Relaxed structures: CuInO2

Biaxial strain was applied to CuInO2 in the (11-20) plane. Positive strain is tensile. The atoms and the rest of the lattice relaxed, so that the only stress is the imposed one.

CuInO2 (R-3m), relaxed in PBEsol+D3(BJ) (Quantum ESPRESSO) (doubtful):
{"group": "R-3m", "cell": {"a": 3.264, "c": 17.243}, "sites": [["Cu", "3a", 0, 0, 0], ["In", "3b", 0, 0, 0.5], ["O", "6c", 0, 0, 0.1052]]}

CuInO2 (R-3m), -1.6% biaxial strain in the (11-20) plane, relaxed in PBEsol (VASP):
{"group": "C2/m", "cell": {"a": 5.642, "b": 3.369, "c": 5.98, "beta": 108.33}, "sites": [["Cu", "2a", 0, 0, 0], ["In", "2d", 0, 0.5, 0.5], ["O", "4i", 0.1038, 0, 0.3181]]}

CuInO2 (R-3m), -1.6% biaxial strain in the (11-20) plane, relaxed in PBEsol+D3 (SIESTA):
{"group": "C2/m", "cell": {"a": 5.627, "b": 3.362, "c": 6.012, "beta": 108.18}, "sites": [["Cu", "2a", 0, 0, 0], ["In", "2d", 0, 0.5, 0.5], ["O", "4i", 0.1029, 0, 0.317]]}

CuInO2 (R-3m), -0.8% biaxial strain in the (11-20) plane, relaxed in PBEsol (VASP):
{"group": "C2/m", "cell": {"a": 5.688, "b": 3.339, "c": 6.029, "beta": 108.33}, "sites": [["Cu", "2a", 0, 0, 0], ["In", "2d", 0, 0.5, 0.5], ["O", "4i", 0.1046, 0, 0.3171]]}

CuInO2 (R-3m), -0.8% biaxial strain in the (11-20) plane, relaxed in PBEsol+D3 (SIESTA):
{"group": "C2/m", "cell": {"a": 5.673, "b": 3.331, "c": 6.06, "beta": 108.18}, "sites": [["Cu", "2a", 0, 0, 0], ["In", "2d", 0, 0.5, 0.5], ["O", "4i", 0.104, 0, 0.316]]}

CuInO2 (R-3m), +0.8% biaxial strain in the (11-20) plane, relaxed in PBEsol (VASP):
{"group": "C2/m", "cell": {"a": 5.78, "b": 3.284, "c": 6.126, "beta": 108.33}, "sites": [["Cu", "2a", 0, 0, 0], ["In", "2d", 0, 0.5, 0.5], ["O", "4i", 0.106, 0, 0.3154]]}

CuInO2 (R-3m), +0.8% biaxial strain in the (11-20) plane, relaxed in PBEsol+D3 (SIESTA):
{"group": "C2/m", "cell": {"a": 5.764, "b": 3.274, "c": 6.158, "beta": 108.18}, "sites": [["Cu", "2a", 0, 0, 0], ["In", "2d", 0, 0.5, 0.5], ["O", "4i", 0.106, 0, 0.3143]]}

CuInO2 (R-3m), +1.6% biaxial strain in the (11-20) plane, relaxed in PBEsol (VASP):
{"group": "C2/m", "cell": {"a": 5.825, "b": 3.258, "c": 6.174, "beta": 108.33}, "sites": [["Cu", "2a", 0, 0, 0], ["In", "2d", 0, 0.5, 0.5], ["O", "4i", 0.1065, 0, 0.3147]]}

CuInO2 (R-3m), +1.6% biaxial strain in the (11-20) plane, relaxed in PBEsol+D3(BJ) (Quantum ESPRESSO) (doubtful):
{"group": "C2/m", "cell": {"a": 5.747, "b": 3.213, "c": 6.146, "beta": 108.16}, "sites": [["Cu", "2a", 0, 0, 0], ["In", "2d", 0, 0.5, 0.5], ["O", "4i", 0.1067, 0, 0.3141]]}

CuInO2 (R-3m), +1.6% biaxial strain in the (11-20) plane, relaxed in r2SCAN (VASP):
{"group": "C2/m", "cell": {"a": 5.828, "b": 3.261, "c": 6.2, "beta": 108.26}, "sites": [["Cu", "2a", 0, 0, 0], ["In", "2d", 0, 0.5, 0.5], ["O", "4i", 0.1065, 0, 0.3154]]}

CuInO2 (R-3m), +1.6% biaxial strain in the (11-20) plane, relaxed in PBEsol+D3 (SIESTA):
{"group": "C2/m", "cell": {"a": 5.81, "b": 3.248, "c": 6.207, "beta": 108.18}, "sites": [["Cu", "2a", 0, 0, 0], ["In", "2d", 0, 0.5, 0.5], ["O", "4i", 0.1069, 0, 0.3136]]}

CuInO2 (R-3m), +1.6% biaxial strain in the (11-20) plane, other dimensions held, relaxed in PBEsol (VASP):
{"group": "C2/m", "cell": {"a": 5.825, "b": 3.31, "c": 6.174, "beta": 108.33}, "sites": [["Cu", "2a", 0, 0, 0], ["In", "2d", 0, 0.5, 0.5], ["O", "4i", 0.1058, 0, 0.3155]]}

CuInO2 (R-3m), +1.6% biaxial strain in the (11-20) plane, other dimensions held, relaxed in PBEsol+D3 (SIESTA):
{"group": "C2/m", "cell": {"a": 5.81, "b": 3.301, "c": 6.207, "beta": 108.18}, "sites": [["Cu", "2a", 0, 0, 0], ["In", "2d", 0, 0.5, 0.5], ["O", "4i", 0.1058, 0, 0.3146]]}
